Tetragonal KBa2V3O10 from first principles

The starting structure is that of CsBa2Nb3O10 (P4/mmm), with Nb replaced by V, and Cs replaced by K.

VASP relaxed the atoms and the lattice in PBE+U, with PBE PAW potentials (O, K_sv, V_pv, Ba_sv_GW), a 520 eV cutoff, Gaussian smearing of 0.05 eV, U = 3.25 eV on V d and 6×6×2 k-points along the computed cell's own vectors. r2SCAN was run once at that geometry, with no U, from the same starting spins. The spins are collinear and spin–orbit coupling is left out, so no moment has an orbital part. An atom's moment is the part within a sphere round it, so the atoms' moments needn't add up to the cell's.

Computing times, on virtual CPUs of a shared Intel Xeon server
Method | k-points | Work | Runs | Total CPU time
PBE+U (VASP) | 6×6×2 | 1 cell of 16 atoms, relaxed | 4 | 2.9 h
r2SCAN (VASP) | 6×6×2 | 1 cell of 16 atoms, fixed geometry | 1 | 4.3 h
A total includes any relaxation, mostly from another method's geometry, and further runs for band edges, spin states, other properties or references, whose cells and meshes can differ.

A machine-learned potential finds that the relaxed structure, once disturbed, distorts and gains about 14 meV per atom or more. The PBE+U formation energy is against the pure elements, each relaxed by the same method but with no U on V. It includes the fitted corrections of Wang et al. (2021) that the Materials Project uses: −0.687 eV for each O and −1.700 eV for each V. In a test on known compounds, such values lay typically 0.05 eV per atom from measured enthalpies, and over 0.18 in one case of ten. It doesn't show whether the crystal is stable against other compounds.

The crystal is tetragonal (P4/mmm). Its 16-atom cell in fractional coordinates:
a, b, c = 3.776, 3.776, 15.747 Å; α, β, γ = 90°, 90°, 90°
O 0 0 0.4119
O 0.5 0 0.2808
O 0.5 0 0.7192
O 0 0.5 0.7192
O 0 0 0.1198
O 0 0.5 0.2808
O 0 0 0.5881
O 0 0 0.8802
O 0 0.5 0
O 0.5 0 0
K 0.5 0.5 0.5
V 0 0 0.3065
V 0 0 0.6935
V 0 0 0
Ba 0.5 0.5 0.8545
Ba 0.5 0.5 0.1455

Spin moments in μB, in the same order of atoms:
PBE+U: 0.00 0.00 0.00 0.00 0.00 0.00 0.00 0.00 0.00 0.00 0.00 0.00 0.00 0.00 0.00 0.00
r2SCAN: 0.00 0.00 0.00 0.00 0.00 0.00 0.00 0.00 0.00 0.00 0.00 0.00 0.00 0.00 0.00 0.00

Net spin moment of the 16-atom cell: PBE+U gives 0.00 μB, r2SCAN gives 0.00 μB
Formation energy: PBE+U gives −2.632 eV/atom
Volume: PBE+U gives 14.03 Å³ per atom

In PBE+U the state given has no atom with a moment of 0.1 μB or more, and a gap at the computed k-points. Its spins started with sizes of 3 μB on V. The crystal was first relaxed from a start with parallel spins, and two other patterns of signs were then tried at that geometry. Both ended with much the same moments as the first. An order that wasn't tried may lie lower. The relaxation kept the symmetry of the atoms and their starting spins. Any distortions of under 0.02 Å were then averaged out.